Relaxed structures: Hf2Se

The outermost plane of Hf on both faces of a (0001) film of Hf2Se was replaced by Ti, Zr or Sn. The film has 6 atoms in its cell. They relaxed, at the in-plane lattice that an earlier step gave it.

A (0001) film of Hf2Se, about 12 Å thick, relaxed in PBEsol (our DFT code):
6
Lattice="3.3988 0 0 -1.6994 2.9434 0 0 0 22.8711" pbc="T T F"
Hf 0 1.962 6.566
Se 0 0 8.402
Hf 0 1.962 10.276
Hf 1.699 0.981 12.595
Se 0 0 14.469
Hf 1.699 0.981 16.305

A (0001) film of Hf2Se, about 12 Å thick, relaxed in MS1 (VASP):
6
Lattice="3.3988 0 0 -1.6994 2.9434 0 0 0 22.8711" pbc="T T F"
Hf 0 1.962 6.542
Se 0 0 8.385
Hf 0 1.962 10.279
Hf 1.699 0.981 12.592
Se 0 0 14.486
Hf 1.699 0.981 16.329

A (0001) film of Hf2Se, about 12 Å thick, relaxed in r2SCAN (VASP):
6
Lattice="3.3988 0 0 -1.6994 2.9434 0 0 0 22.8711" pbc="T T F"
Hf 0 1.962 6.512
Se 0 0 8.376
Hf 0 1.962 10.275
Hf 1.699 0.981 12.597
Se 0 0 14.495
Hf 1.699 0.981 16.359

A (0001) film of Hf2Se, about 12 Å thick, with Ti for the outermost Hf, spin-polarized, relaxed in PBEsol (our DFT code):
6
Lattice="3.3988 0 0 -1.6994 2.9434 0 0 0 22.7389" pbc="T T F"
Ti 0 1.962 6.717
Se 0 0 8.317
Hf 0 1.962 10.207
Hf 1.699 0.981 12.532
Se 0 0 14.421
Ti 1.699 0.981 16.022

A (0001) film of Hf2Se, about 12 Å thick, with Ti for the outermost Hf, spin-polarized, relaxed in MS1 (VASP) (doubtful):
6
Lattice="3.3988 0 0 -1.6994 2.9434 0 0 0 22.7389" pbc="T T F"
Ti 0 1.962 6.623
Se 0 0 8.305
Hf 0 1.962 10.206
Hf 1.699 0.981 12.533
Se 0 0 14.434
Ti 1.699 0.981 16.116

A (0001) film of Hf2Se, about 12 Å thick, with Ti for the outermost Hf, spin-polarized, relaxed in r2SCAN (VASP):
6
Lattice="3.3988 0 0 -1.6994 2.9434 0 0 0 22.7389" pbc="T T F"
Ti 0 1.962 6.644
Se 0 0 8.294
Hf 0 1.962 10.202
Hf 1.699 0.981 12.537
Se 0 0 14.445
Ti 1.699 0.981 16.095

A (0001) film of Hf2Se, about 12 Å thick, with Zr for the outermost Hf, relaxed in PBEsol (our DFT code):
6
Lattice="3.3988 0 0 -1.6994 2.9434 0 0 0 22.7389" pbc="T T F"
Zr 0 1.962 6.513
Se 0 0 8.343
Hf 0 1.962 10.209
Hf 1.699 0.981 12.53
Se 0 0 14.396
Zr 1.699 0.981 16.226

A (0001) film of Hf2Se, about 12 Å thick, with Zr for the outermost Hf, relaxed in MS1 (VASP):
6
Lattice="3.3988 0 0 -1.6994 2.9434 0 0 0 22.7389" pbc="T T F"
Zr 0 1.962 6.466
Se 0 0 8.332
Hf 0 1.962 10.212
Hf 1.699 0.981 12.527
Se 0 0 14.407
Zr 1.699 0.981 16.273

A (0001) film of Hf2Se, about 12 Å thick, with Zr for the outermost Hf, relaxed in r2SCAN (VASP):
6
Lattice="3.3988 0 0 -1.6994 2.9434 0 0 0 22.7389" pbc="T T F"
Zr 0 1.962 6.437
Se 0 0 8.32
Hf 0 1.962 10.206
Hf 1.699 0.981 12.533
Se 0 0 14.418
Zr 1.699 0.981 16.302

A (0001) film of Hf2Se, about 12 Å thick, with Sn for the outermost Hf, relaxed in PBEsol (our DFT code):
6
Lattice="3.3988 0 0 -1.6994 2.9434 0 0 0 22.7389" pbc="T T F"
Sn 0 1.962 6.087
Se 0 0 8.399
Hf 0 1.962 10.202
Hf 1.699 0.981 12.537
Se 0 0 14.34
Sn 1.699 0.981 16.652

A (0001) film of Hf2Se, about 12 Å thick, with Sn for the outermost Hf, relaxed in MS1 (VASP):
6
Lattice="3.3988 0 0 -1.6994 2.9434 0 0 0 22.7389" pbc="T T F"
Sn 0 1.962 6.041
Se 0 0 8.392
Hf 0 1.962 10.197
Hf 1.699 0.981 12.542
Se 0 0 14.347
Sn 1.699 0.981 16.697

A (0001) film of Hf2Se, about 12 Å thick, with Sn for the outermost Hf, relaxed in r2SCAN (VASP):
6
Lattice="3.3988 0 0 -1.6994 2.9434 0 0 0 22.7389" pbc="T T F"
Sn 0 1.962 6.019
Se 0 0 8.382
Hf 0 1.962 10.189
Hf 1.699 0.981 12.55
Se 0 0 14.357
Sn 1.699 0.981 16.72
